Relaxed structures: CdHgZn2S4

The amount of P in CdHgZn2S4 was varied, by putting it in place of one S atom (next to 1 Hg and 3 Zn) in cells of 32 and 8 atoms. In each cell the atoms and the lattice relaxed.

P substituting for S (next to 1 Hg and 3 Zn) in CdHgZn2S4 (R3m), 6.25% P, spin-polarized, relaxed in PBEsol (VASP):
{"group": "R3m", "cell": {"a": 7.868, "c": 39.418}, "sites": [["Cd", "3a", 0, 0, 0.2528], ["Cd", "9b", 0.1671, 0.3343, 0.5837], ["Hg", "3a", 0, 0, 0.7574], ["Hg", "9b", 0.1688, 0.3375, 0.0848], ["P", "3a", 0, 0, 0.8177], ["S", "3a", 0, 0, 0.058], ["S", "3a", 0, 0, 0.3161], ["S", "3a", 0, 0, 0.5582], ["S", "9b", 0.0006, 0.5003, 0.8151], ["S", "9b", 0.1668, 0.3336, 0.6477], ["S", "9b", 0.1691, 0.3382, 0.8923], ["S", "9b", 0.1702, 0.3403, 0.3911], ["Zn", "3a", 0, 0, 0.4993], ["Zn", "3a", 0, 0, 0.9993], ["Zn", "9b", 0.0025, 0.5013, 0.4998], ["Zn", "9b", 0.1676, 0.3352, 0.3326]]}

P substituting for S (next to 1 Hg and 3 Zn) in CdHgZn2S4 (R3m), 25% P, relaxed in PBEsol (VASP):
8
Lattice="-1.9463 3.3711 0 1.9463 3.3711 0 -1.9463 -1.1237 -13.3494" pbc="T T T"
P -1.946 3.371 -12.598
Hg -1.946 3.371 -10.187
S -1.946 1.124 -8.936
Zn 0 4.495 -6.646
S 0 2.247 -5.907
Cd 0 2.247 -3.407
S -1.946 3.371 -2.347
Zn -1.946 3.371 -0.032
